K3BAsP (Cc)

This crystal was derived from K3BP2 (C2/c) by replacing 50% of the P by As in an ordered pattern.

Structure relaxed by r2SCAN in our DFT code. Also run on that structure: the hybrid HSE06 (VASP). Relaxed separately: PBEsol (our DFT code) and the machine-learned potential MACE-MPA-0.

Computing times, on virtual CPUs of a shared AMD EPYC server
Method | k-points | One run
r2SCAN (our DFT code) | 4×4×3 | 72 s on 1 CPU
PBEsol (our DFT code) | 4×4×3 | 45 s on 1 CPU
r2SCAN+D3(BJ)-ATM (our DFT code) | 4×4×3 | 64 s on 1 CPU
HSE06 (VASP) | 2×2×2 | not given
HISS (our DFT code) | 2×2×2 | 58 s on 1 CPU
MACE-MPA-0 | n/a | under 1 s on 1 CPU
One run is the wall time to compute the 12-atom cell from scratch, at fixed geometry with those k-points, plus any analysis of its bands, orbitals and charges, which differs between methods.

The formation energy's elemental references include orthorhombic P.

The crystal is monoclinic, Cc (No. 9), with a = 9.473 Å, b = 8.973 Å, c = 9.104 Å, β = 111.4°. Its sites are B 4a (0.496, 0.283, 0.254); As 4a (0.129, 0.221, 0.644); P 4a (0.368, 0.277, 0.355); K 4a (0.002, 0.149, 0.247), 4a (0.206, 0.553, 0.482), 4a (0.299, 0.051, 0.019).

Property | Method and value
Band gap (eV) | r2SCAN gives 1.97, HSE06 gives 2.24, PBEsol gives 1.55
Formation energy (eV/atom) | r2SCAN gives −0.529, PBEsol gives −0.341, MACE-MPA-0 gives −0.390
Volume per atom (Å³) | r2SCAN gives 30.02, PBEsol gives 29.15, MACE-MPA-0 gives 30.09
Mean static permittivity | r2SCAN gives 8.7, PBEsol gives 9.6
Bulk modulus (GPa) | PBEsol gives 19, MACE-MPA-0 gives 19
Harmonic-mean electron mass (m_e) | PBEsol gives 0.614
Harmonic-mean hole mass (m_e) | r2SCAN gives 1.12, PBEsol gives 1.07
Mean electronic permittivity | r2SCAN gives 4.15, PBEsol gives 4.66
Shear modulus (GPa) | PBEsol gives 8, MACE-MPA-0 gives 8
Debye temperature from elasticity (K) | PBEsol gives 205, MACE-MPA-0 gives 210

In r2SCAN the gap is indirect; the valence edge is mainly As p and P p.

At 0 K, r2SCAN finds no imaginary vibration at the zone centre.